Relaxed structures: Nb2Mo

In Nb2Mo, every Nb atom was replaced by Ti, V or Hf. Each began in the structure of Nb2Mo, and the atoms and the lattice relaxed within its symmetry.

Nb2Mo (I4/mmm), relaxed in r2SCAN+SOC:
{"group": "I4/mmm", "cell": {"a": 3.23, "c": 9.842}, "sites": [["Mo", "2a", 0, 0, 0], ["Nb", "4e", 0, 0, 0.3396]]}

Hf2Mo (I4/mmm), relaxed in r2SCAN:
{"group": "I4/mmm", "cell": {"a": 3.378, "c": 10.41}, "sites": [["Hf", "4e", 0, 0, 0.3526], ["Mo", "2a", 0, 0, 0]]}

Hf2Mo (I4/mmm), relaxed in PBEsol:
{"group": "I4/mmm", "cell": {"a": 3.341, "c": 10.276}, "sites": [["Hf", "4e", 0, 0, 0.3506], ["Mo", "2a", 0, 0, 0]]}

Hf2Mo (I4/mmm), relaxed in r2SCAN+SOC:
{"group": "I4/mmm", "cell": {"a": 3.378, "c": 10.394}, "sites": [["Hf", "4e", 0, 0, 0.3525], ["Mo", "2a", 0, 0, 0]]}

Hf2Mo (I4/mmm), held on the lattice of Nb2Mo, relaxed in r2SCAN:
{"group": "I4/mmm", "cell": {"a": 3.231, "c": 9.841}, "sites": [["Hf", "4e", 0, 0, 0.347], ["Mo", "2a", 0, 0, 0]]}

Hf2Mo (I4/mmm), held on the lattice of Nb2Mo, relaxed in PBEsol:
{"group": "I4/mmm", "cell": {"a": 3.207, "c": 9.731}, "sites": [["Hf", "4e", 0, 0, 0.3457], ["Mo", "2a", 0, 0, 0]]}

Hf2Mo (I4/mmm), held on the lattice of Nb2Mo, relaxed in r2SCAN+SOC:
{"group": "I4/mmm", "cell": {"a": 3.23, "c": 9.842}, "sites": [["Hf", "4e", 0, 0, 0.347], ["Mo", "2a", 0, 0, 0]]}
